Trigonal FeCo3Pd3 from first principles

FeCo3Pd3 was derived from FeCo3Ni3 (R3m; itself made from Ni by substitution) by replacing Ni by Pd.

Method
We optimised the atoms and lattice with plane-wave PBEsol in VASP, keeping the symmetry. For comparison we relaxed it with the machine-learned potential MACE-MPA-0.

Computing times, on virtual CPUs of a shared Intel Xeon server
Method | k-points | One run
PBEsol (VASP) | 17×17×17 | 8.3 min on 16 CPUs
MACE-MPA-0 | n/a | under 1 s on 1 CPU
One run is the wall time to compute the 7-atom cell from scratch, at fixed geometry with those k-points, plus any analysis of its bands, orbitals and charges, which differs between methods.

The density of states is a broadened average over interpolated bands, and can be 20% or more from the value at the Fermi level itself. The spins were started parallel, and another order may lie lower.

Structure
The crystal is trigonal (R3m). Its primitive cell in fractional coordinates:
a, b, c = 2.634, 2.634, 14.716 Å; α, β, γ = 95.13°, 95.13°, 60°
Fe 0.1455 0.1455 0.4364
Co 0.285 0.285 0.855
Co 0.8549 0.8549 0.5646
Co 0.7146 0.7146 0.1439
Pd 0.9999 0.9999 0.9996
Pd 0.5703 0.5703 0.711
Pd 0.4298 0.4298 0.2895

Stability
At 0 K, MACE-MPA-0 finds no imaginary vibration at the zone centre. In PBEsol it is unstable against its elements.

Properties
Property | PBEsol | MACE-MPA-0
Formation energy (eV/atom) | 0.109 | 0.090
Spin moment per atom (μB) | 1.27 | n/a
Volume per atom (Å³) | 12.56 | 13.32
Bulk modulus (GPa) | n/a | 170
Density of states at E_F (states/eV per atom) | 1.16 | n/a

It has no band gap in PBEsol, and the states at the Fermi level are mainly Co d and Pd d.